Relaxed structures: ZrOS

A uniaxial stress strained ZrOS along [110]. Positive strain is tensile. Indices refer to the conventional cell of the ordered crystal (P4/nmm). The atoms and the rest of the lattice relaxed, so that the only stress is the imposed one.

ZrOS (P4/nmm), relaxed in PBEsol (VASP):
{"group": "P4/nmm", "origin": 2, "cell": {"a": 3.569, "c": 6.329}, "sites": [["O", "2a", 0.25, 0.75, 0], ["S", "2c", 0.25, 0.25, 0.3736], ["Zr", "2c", 0.25, 0.25, 0.8032]]}

ZrOS (P4/nmm), relaxed in LDA (SIESTA):
{"group": "P4/nmm", "origin": 2, "cell": {"a": 3.554, "c": 6.294}, "sites": [["O", "2a", 0.25, 0.75, 0], ["S", "2c", 0.25, 0.25, 0.3733], ["Zr", "2c", 0.25, 0.25, 0.8029]]}

ZrOS (P4/nmm), -1% uniaxial strain along [110], relaxed in PBEsol (VASP):
{"group": "Cmme", "cell": {"a": 4.997, "b": 5.059, "c": 6.347}, "sites": [["O", "4a", 0.25, 0, 0], ["S", "4g", 0, 0.25, 0.3736], ["Zr", "4g", 0, 0.25, 0.803]]}

ZrOS (P4/nmm), -1% uniaxial strain along [110], relaxed in PBE (our DFT code):
{"group": "Cmme", "cell": {"a": 5.055, "b": 5.117, "c": 6.411}, "sites": [["O", "4a", 0.25, 0, 0], ["S", "4g", 0, 0.25, 0.373], ["Zr", "4g", 0, 0.25, 0.8036]]}

ZrOS (P4/nmm), -1% uniaxial strain along [110], relaxed in r2SCAN (our DFT code):
{"group": "Cmme", "cell": {"a": 5.041, "b": 5.103, "c": 6.397}, "sites": [["O", "4a", 0.25, 0, 0], ["S", "4g", 0, 0.25, 0.3712], ["Zr", "4g", 0, 0.25, 0.8041]]}

ZrOS (P4/nmm), -2% uniaxial strain along [110], relaxed in PBEsol (VASP):
{"group": "Cmme", "cell": {"a": 4.947, "b": 5.071, "c": 6.367}, "sites": [["O", "4a", 0.25, 0, 0], ["S", "4g", 0, 0.25, 0.3737], ["Zr", "4g", 0, 0.25, 0.803]]}

ZrOS (P4/nmm), -2% uniaxial strain along [110], relaxed in PBE (our DFT code):
{"group": "Cmme", "cell": {"a": 5.004, "b": 5.129, "c": 6.432}, "sites": [["O", "4a", 0.25, 0, 0], ["S", "4g", 0, 0.25, 0.373], ["Zr", "4g", 0, 0.25, 0.8036]]}

ZrOS (P4/nmm), -2% uniaxial strain along [110], relaxed in r2SCAN (our DFT code):
{"group": "Cmme", "cell": {"a": 4.99, "b": 5.114, "c": 6.419}, "sites": [["O", "4a", 0.25, 0, 0], ["S", "4g", 0, 0.25, 0.3711], ["Zr", "4g", 0, 0.25, 0.8041]]}

ZrOS (P4/nmm), -3% uniaxial strain along [110], relaxed in PBEsol (VASP):
{"group": "Cmme", "cell": {"a": 4.896, "b": 5.082, "c": 6.386}, "sites": [["O", "4a", 0.25, 0, 0], ["S", "4g", 0, 0.25, 0.3738], ["Zr", "4g", 0, 0.25, 0.803]]}

ZrOS (P4/nmm), -3% uniaxial strain along [110], relaxed in PBE (our DFT code):
{"group": "Cmme", "cell": {"a": 4.953, "b": 5.142, "c": 6.452}, "sites": [["O", "4a", 0.25, 0, 0], ["S", "4g", 0, 0.25, 0.3729], ["Zr", "4g", 0, 0.25, 0.8036]]}

ZrOS (P4/nmm), -3% uniaxial strain along [110], relaxed in r2SCAN (our DFT code):
{"group": "Cmme", "cell": {"a": 4.939, "b": 5.126, "c": 6.442}, "sites": [["O", "4a", 0.25, 0, 0], ["S", "4g", 0, 0.25, 0.371], ["Zr", "4g", 0, 0.25, 0.8042]]}

ZrOS (P4/nmm), -3% uniaxial strain along [110], relaxed in LDA (SIESTA):
{"group": "Cmme", "cell": {"a": 4.875, "b": 5.06, "c": 6.35}, "sites": [["O", "4a", 0.25, 0, 0], ["S", "4g", 0, 0.25, 0.3737], ["Zr", "4g", 0, 0.25, 0.8026]]}

ZrOS (P4/nmm), -3% uniaxial strain along [110], other dimensions held, relaxed in PBEsol (VASP):
{"group": "Cmme", "cell": {"a": 4.896, "b": 5.048, "c": 6.329}, "sites": [["O", "4a", 0.25, 0, 0], ["S", "4g", 0, 0.25, 0.3742], ["Zr", "4g", 0, 0.25, 0.8021]]}

ZrOS (P4/nmm), -3% uniaxial strain along [110], other dimensions held, relaxed in PBE (our DFT code):
{"group": "Cmme", "cell": {"a": 4.953, "b": 5.106, "c": 6.392}, "sites": [["O", "4a", 0.25, 0, 0], ["S", "4g", 0, 0.25, 0.3735], ["Zr", "4g", 0, 0.25, 0.8026]]}

ZrOS (P4/nmm), -3% uniaxial strain along [110], other dimensions held, relaxed in r2SCAN (our DFT code):
{"group": "Cmme", "cell": {"a": 4.939, "b": 5.092, "c": 6.377}, "sites": [["O", "4a", 0.25, 0, 0], ["S", "4g", 0, 0.25, 0.3718], ["Zr", "4g", 0, 0.25, 0.8031]]}
